Relaxed structures: Nb2Se3Te

In Nb2Se3Te, one Te atom in 6 was replaced by Cl or As. All runs used one cell of 36 atoms, in which the atoms and the lattice relaxed.

Nb2Se3Te (P-6m2), relaxed in r2SCAN+D3(BJ):
{"group": "P-6m2", "cell": {"a": 3.501, "c": 26.395}, "sites": [["Nb", "1a", 0, 0, 0], ["Nb", "1b", 0, 0, 0.5], ["Nb", "2i", "2/3", "1/3", 0.2425], ["Se", "2g", 0, 0, 0.1802], ["Se", "2g", 0, 0, 0.305], ["Se", "2i", "2/3", "1/3", 0.0624], ["Te", "2i", "2/3", "1/3", 0.4279]]}

Cl substituting for Te in Nb2Se3Te (P-6m2), 1 in 6, relaxed in r2SCAN+D3(BJ):
{"group": "P31m", "cell": {"a": 6.037, "c": 26.417}, "sites": [["Cl", "1a", 0, 0, 0.4405], ["Nb", "1a", 0, 0, 0.2432], ["Nb", "1a", 0, 0, 0.7567], ["Nb", "2b", "1/3", "2/3", 0.2432], ["Nb", "2b", "1/3", "2/3", 0.7568], ["Nb", "3c", 0, 0.6666, 0.9999], ["Nb", "3c", 0, 0.668, 0.4988], ["Se", "1a", 0, 0, 0.0625], ["Se", "1a", 0, 0, 0.9373], ["Se", "2b", "1/3", "2/3", 0.0625], ["Se", "2b", "1/3", "2/3", 0.9373], ["Se", "3c", 0, 0.6665, 0.694], ["Se", "3c", 0, 0.6665, 0.1808], ["Se", "3c", 0, 0.6668, 0.8192], ["Se", "3c", 0, 0.6673, 0.306], ["Te", "1a", 0, 0, 0.5721], ["Te", "2b", "1/3", "2/3", 0.4261], ["Te", "2b", "1/3", "2/3", 0.5701]]}

Cl substituting for Te in Nb2Se3Te (P-6m2), 1 in 6, relaxed in rVV10:
{"group": "P31m", "cell": {"a": 6.116, "c": 26.66}, "sites": [["Cl", "1a", 0, 0, 0.44], ["Nb", "1a", 0, 0, 0.243], ["Nb", "1a", 0, 0, 0.757], ["Nb", "2b", "1/3", "2/3", 0.243], ["Nb", "2b", "1/3", "2/3", 0.7571], ["Nb", "3c", 0, 0.6666, 0.9999], ["Nb", "3c", 0, 0.668, 0.4987], ["Se", "1a", 0, 0, 0.0632], ["Se", "1a", 0, 0, 0.9366], ["Se", "2b", "1/3", "2/3", 0.0632], ["Se", "2b", "1/3", "2/3", 0.9366], ["Se", "3c", 0, 0.6664, 0.6936], ["Se", "3c", 0, 0.6666, 0.1799], ["Se", "3c", 0, 0.6668, 0.8201], ["Se", "3c", 0, 0.6673, 0.3064], ["Te", "1a", 0, 0, 0.5728], ["Te", "2b", "1/3", "2/3", 0.425], ["Te", "2b", "1/3", "2/3", 0.5709]]}

As substituting for Te in Nb2Se3Te (P-6m2), 1 in 6, relaxed in r2SCAN+D3(BJ):
{"group": "P31m", "cell": {"a": 6.054, "c": 26.311}, "sites": [["As", "1a", 0, 0, 0.437], ["Nb", "1a", 0, 0, 0.2438], ["Nb", "1a", 0, 0, 0.7571], ["Nb", "2b", "1/3", "2/3", 0.2439], ["Nb", "2b", "1/3", "2/3", 0.7571], ["Nb", "3c", 0, 0.6667, 0.0008], ["Nb", "3c", 0, 0.6686, 0.4958], ["Se", "1a", 0, 0, 0.0637], ["Se", "1a", 0, 0, 0.9382], ["Se", "2b", "1/3", "2/3", 0.0637], ["Se", "2b", "1/3", "2/3", 0.9382], ["Se", "3c", 0, 0.6666, 0.1816], ["Se", "3c", 0, 0.6666, 0.6943], ["Se", "3c", 0, 0.6667, 0.8198], ["Se", "3c", 0, 0.6674, 0.3068], ["Te", "1a", 0, 0, 0.5703], ["Te", "2b", "1/3", "2/3", 0.424], ["Te", "2b", "1/3", "2/3", 0.5693]]}

As substituting for Te in Nb2Se3Te (P-6m2), 1 in 6, relaxed in rVV10:
{"group": "P31m", "cell": {"a": 6.134, "c": 26.546}, "sites": [["As", "1a", 0, 0, 0.4362], ["Nb", "1a", 0, 0, 0.2434], ["Nb", "1a", 0, 0, 0.7574], ["Nb", "2b", "1/3", "2/3", 0.2434], ["Nb", "2b", "1/3", "2/3", 0.7574], ["Nb", "3c", 0, 0.6667, 0.0006], ["Nb", "3c", 0, 0.6682, 0.4963], ["Se", "1a", 0, 0, 0.0641], ["Se", "1a", 0, 0, 0.9374], ["Se", "2b", "1/3", "2/3", 0.0641], ["Se", "2b", "1/3", "2/3", 0.9374], ["Se", "3c", 0, 0.6665, 0.1805], ["Se", "3c", 0, 0.6667, 0.8207], ["Se", "3c", 0, 0.6667, 0.6939], ["Se", "3c", 0, 0.6674, 0.307], ["Te", "1a", 0, 0, 0.5714], ["Te", "2b", "1/3", "2/3", 0.4236], ["Te", "2b", "1/3", "2/3", 0.5706]]}
